Relaxed structures: Sc2InN3

Films of Sc2InN3 with (110) faces were cut to different thicknesses. Each has the bulk's composition, and bare surfaces. Indices refer to the conventional cell of the ordered crystal (I4/mmm). On the cubic axes of the simpler crystal in which Sc and In aren't told apart, (110) is of the type {100}. The in-plane lattice was held at the bulk's, and all atoms relaxed.

The (110) surface of Sc2InN3 (I4/mmm), 4.6 Å film, relaxed in PBE (VASP):
12
Lattice="7.2859 0 0 -1.4371 4.3446 0 0 0 15.2881" pbc="T T F"
N 0 0 6.44
In -0.719 2.172 6.494
Sc 2.186 0.723 6.58
N 4.312 1.426 6.589
N 1.536 2.918 6.589
Sc 3.662 3.621 6.58
N 2.255 0.746 8.699
Sc 4.381 1.449 8.708
Sc 1.468 2.896 8.708
N 3.594 3.599 8.699
In 0 0 8.794
N -0.719 2.172 8.848

The (110) surface of Sc2InN3 (I4/mmm), 6.9 Å film, relaxed in PBE (VASP):
18
Lattice="7.2859 0 0 -1.4371 4.3446 0 0 0 17.5762" pbc="T T F"
In -0.719 2.172 6.443
N 0 0 6.451
Sc 2.223 0.735 6.606
N 4.299 1.422 6.575
N 1.55 2.923 6.575
Sc 3.626 3.609 6.606
In 0 0 8.788
N 2.249 0.744 8.788
Sc 4.418 1.461 8.788
N -0.719 2.172 8.788
Sc 1.431 2.883 8.788
N 3.599 3.601 8.788
Sc 2.223 0.735 10.97
N 4.299 1.422 11.001
N 1.55 2.923 11.001
Sc 3.626 3.609 10.97
N 0 0 11.125
In -0.719 2.172 11.134

The (110) surface of Sc2InN3 (I4/mmm), 9.2 Å film, relaxed in PBE (VASP):
24
Lattice="7.2859 0 0 -1.4371 4.3446 0 0 0 19.8643" pbc="T T F"
N 0 0 6.43
In -0.719 2.172 6.439
Sc 2.224 0.736 6.608
N 4.305 1.424 6.588
N 1.544 2.921 6.588
Sc 3.625 3.609 6.608
In 0 0 8.748
N 2.255 0.746 8.776
Sc 4.392 1.453 8.799
N -0.719 2.172 8.8
Sc 1.457 2.892 8.799
N 3.594 3.599 8.776
N 0 0 11.064
Sc 2.176 0.72 11.066
N 4.312 1.426 11.088
In -0.719 2.172 11.117
N 1.536 2.918 11.088
Sc 3.673 3.625 11.066
N 2.262 0.748 13.276
Sc 4.344 1.437 13.257
Sc 1.505 2.908 13.257
N 3.586 3.596 13.276
In 0 0 13.425
N -0.719 2.172 13.435
